Relaxed structures: SnPb2O4

In SnPb2O4, every Pb atom was replaced by Si or Ge. Each began in the structure of SnPb2O4, and the atoms and the lattice relaxed within its symmetry.

SnSi2O4 (Pmc21), relaxed in PBEsol (Quantum ESPRESSO):
{"group": "Pmc2_1", "cell": {"a": 5.384, "b": 8.362, "c": 7.073}, "sites": [["O", "2a", 0, 0.1435, 0.3774], ["O", "2a", 0, 0.3414, 0.6284], ["O", "2b", 0.5, 0.1478, 0.4131], ["O", "2b", 0.5, 0.3582, 0.6446], ["O", "4c", 0.2426, 0.0923, 0.6918], ["O", "4c", 0.2621, 0.3997, 0.3376], ["Si", "2a", 0, 0.0667, 0.8407], ["Si", "2b", 0.5, 0.4646, 0.8623], ["Si", "4c", 0.2481, 0.2481, 0.5183], ["Sn", "2a", 0, 0.3715, 0.0663], ["Sn", "2b", 0.5, 0.1146, 0.0719]]}

SnGe2O4 (Pmc21), relaxed in PBEsol (Quantum ESPRESSO):
{"group": "Pmc2_1", "cell": {"a": 5.754, "b": 8.493, "c": 7.813}, "sites": [["Ge", "2a", 0, 0.0855, 0.8389], ["Ge", "2b", 0.5, 0.4354, 0.8659], ["Ge", "4c", 0.2488, 0.2507, 0.5063], ["O", "2a", 0, 0.156, 0.3696], ["O", "2a", 0, 0.3473, 0.6258], ["O", "2b", 0.5, 0.1341, 0.4053], ["O", "2b", 0.5, 0.3641, 0.6162], ["O", "4c", 0.2417, 0.0859, 0.6713], ["O", "4c", 0.2595, 0.4094, 0.334], ["Sn", "2a", 0, 0.3873, 0.1393], ["Sn", "2b", 0.5, 0.088, 0.116]]}
